Relaxed structures: InAl2BN4

Hydrostatic pressure was applied to InAl2BN4. The atoms and the lattice relaxed at each pressure.

InAl2BN4 (P-42m), relaxed in r2SCAN (VASP):
{"group": "P-42m", "cell": {"a": 4.381, "c": 4.273}, "sites": [["Al", "2e", 0, 0.5, 0], ["B", "1b", 0.5, 0.5, 0.5], ["In", "1c", 0, 0, 0.5], ["N", "4n", 0.2912, 0.2912, 0.2554]]}

InAl2BN4 (P-42m), relaxed in SCAN (VASP):
{"group": "P-42m", "cell": {"a": 4.376, "c": 4.264}, "sites": [["Al", "2e", 0, 0.5, 0], ["B", "1b", 0.5, 0.5, 0.5], ["In", "1c", 0, 0, 0.5], ["N", "4n", 0.2913, 0.2913, 0.2554]]}

InAl2BN4 (P-42m), at 2.5 GPa, relaxed in r2SCAN (VASP):
{"group": "P-42m", "cell": {"a": 4.365, "c": 4.256}, "sites": [["Al", "2e", 0, 0.5, 0], ["B", "1b", 0.5, 0.5, 0.5], ["In", "1c", 0, 0, 0.5], ["N", "4n", 0.2914, 0.2914, 0.2554]]}

InAl2BN4 (P-42m), at 2.5 GPa, relaxed in PBEsol (VASP):
{"group": "P-42m", "cell": {"a": 4.36, "c": 4.253}, "sites": [["Al", "2e", 0, 0.5, 0], ["B", "1b", 0.5, 0.5, 0.5], ["In", "1c", 0, 0, 0.5], ["N", "4n", 0.2927, 0.2927, 0.2574]]}

InAl2BN4 (P-42m), at 2.5 GPa, relaxed in SCAN (VASP):
{"group": "P-42m", "cell": {"a": 4.36, "c": 4.248}, "sites": [["Al", "2e", 0, 0.5, 0], ["B", "1b", 0.5, 0.5, 0.5], ["In", "1c", 0, 0, 0.5], ["N", "4n", 0.2915, 0.2915, 0.2554]]}

InAl2BN4 (P-42m), at 5 GPa, relaxed in r2SCAN (VASP):
{"group": "P-42m", "cell": {"a": 4.35, "c": 4.239}, "sites": [["Al", "2e", 0, 0.5, 0], ["B", "1b", 0.5, 0.5, 0.5], ["In", "1c", 0, 0, 0.5], ["N", "4n", 0.2915, 0.2915, 0.2554]]}

InAl2BN4 (P-42m), at 5 GPa, relaxed in PBEsol (VASP):
{"group": "P-42m", "cell": {"a": 4.344, "c": 4.236}, "sites": [["Al", "2e", 0, 0.5, 0], ["B", "1b", 0.5, 0.5, 0.5], ["In", "1c", 0, 0, 0.5], ["N", "4n", 0.2928, 0.2928, 0.2573]]}

InAl2BN4 (P-42m), at 5 GPa, relaxed in SCAN (VASP):
{"group": "P-42m", "cell": {"a": 4.345, "c": 4.232}, "sites": [["Al", "2e", 0, 0.5, 0], ["B", "1b", 0.5, 0.5, 0.5], ["In", "1c", 0, 0, 0.5], ["N", "4n", 0.2917, 0.2917, 0.2554]]}

InAl2BN4 (P-42m), at 7.5 GPa, relaxed in r2SCAN (VASP):
{"group": "P-42m", "cell": {"a": 4.336, "c": 4.223}, "sites": [["Al", "2e", 0, 0.5, 0], ["B", "1b", 0.5, 0.5, 0.5], ["In", "1c", 0, 0, 0.5], ["N", "4n", 0.2917, 0.2917, 0.2554]]}

InAl2BN4 (P-42m), at 7.5 GPa, relaxed in PBEsol (VASP):
{"group": "P-42m", "cell": {"a": 4.329, "c": 4.22}, "sites": [["Al", "2e", 0, 0.5, 0], ["B", "1b", 0.5, 0.5, 0.5], ["In", "1c", 0, 0, 0.5], ["N", "4n", 0.2929, 0.2929, 0.2573]]}

InAl2BN4 (P-42m), at 7.5 GPa, relaxed in SCAN (VASP):
{"group": "P-42m", "cell": {"a": 4.33, "c": 4.217}, "sites": [["Al", "2e", 0, 0.5, 0], ["B", "1b", 0.5, 0.5, 0.5], ["In", "1c", 0, 0, 0.5], ["N", "4n", 0.2918, 0.2918, 0.2554]]}

InAl2BN4 (P-42m), at 10 GPa, relaxed in r2SCAN (VASP):
{"group": "P-42m", "cell": {"a": 4.322, "c": 4.208}, "sites": [["Al", "2e", 0, 0.5, 0], ["B", "1b", 0.5, 0.5, 0.5], ["In", "1c", 0, 0, 0.5], ["N", "4n", 0.2918, 0.2918, 0.2554]]}

InAl2BN4 (P-42m), at 10 GPa, relaxed in PBEsol (VASP):
{"group": "P-42m", "cell": {"a": 4.315, "c": 4.204}, "sites": [["Al", "2e", 0, 0.5, 0], ["B", "1b", 0.5, 0.5, 0.5], ["In", "1c", 0, 0, 0.5], ["N", "4n", 0.2931, 0.2931, 0.2572]]}

InAl2BN4 (P-42m), at 10 GPa, relaxed in SCAN (VASP):
{"group": "P-42m", "cell": {"a": 4.316, "c": 4.203}, "sites": [["Al", "2e", 0, 0.5, 0], ["B", "1b", 0.5, 0.5, 0.5], ["In", "1c", 0, 0, 0.5], ["N", "4n", 0.292, 0.292, 0.2554]]}
